Hf3TiS4Se4 (P3m1)

The starting structure is that of HfS2 (P-3m1), with 1/4 of the Hf replaced by Ti and 1/2 of the S replaced by Se in one ordered arrangement.

Our DFT code relaxed the cell in PBE+D3(BJ), with our DFT code's soft PAW datasets, plane waves to 420 eV, Gaussian smearing of 0.02 eV. That geometry also served for the hybrid r2SCAN0 (our DFT code). A copy was also relaxed with the machine-learned potential PET-MAD-S 1.6+D3(BJ).

Computing times, on virtual CPUs of a shared Intel Xeon (Granite Rapids) server
Method | k-points | One run
PBE+D3(BJ) (our DFT code) | 8×8×1 | 80 s on 1 CPU
r2SCAN0 (our DFT code) | 5×5×1 | 5.2 min on 2 CPUs
PET-MAD-S 1.6+D3(BJ) | n/a | under 1 s on 1 CPU
One run is the wall time to compute the 12-atom cell from scratch, at fixed geometry with those k-points, plus any analysis of its bands, orbitals and charges, which differs between methods.

The formation energy's elemental references include the S8 molecule.

Property | Method and value
Band gap (eV) | PBE+D3(BJ) gives 0.14, r2SCAN0 gives 1.69
Formation energy (eV/atom) | PBE+D3(BJ) gives −1.436, PET-MAD-S 1.6+D3(BJ) gives −1.642
Volume per atom (Å³) | PBE+D3(BJ) gives 22.14, PET-MAD-S 1.6+D3(BJ) gives 22.84
Bulk modulus (GPa) | PET-MAD-S 1.6+D3(BJ) gives 29
Highest TO phonon at Γ (cm⁻¹) | PBE+D3(BJ) gives 322, PET-MAD-S 1.6+D3(BJ) gives 331

GLLB-SC in the program GPAW has no result, as it didn't converge within the allowed steps.

At 0 K, PBE+D3(BJ) finds it unstable, with imaginary vibration at the zone centre (down to 65i cm⁻¹).

The crystal is trigonal (P3m1). Its primitive cell in extended XYZ format, in Å:
12
Lattice="1.8073 -3.1303 0 -3.6146 0 0 0 0 -23.4784" pbc="T T T"
S -1.807 -1.043 -21.947
S 0 -2.087 -13.181
S -1.807 -1.043 -15.987
S -1.807 -1.043 -4.429
Ti 0 0 -11.924
Se 0 -2.087 -19.066
Se 0 -2.087 -7.511
Se -1.807 -1.043 -10.372
Se 0 -2.087 -1.548
Hf 0 0 -23.375
Hf 0 0 -17.414
Hf 0 0 -5.857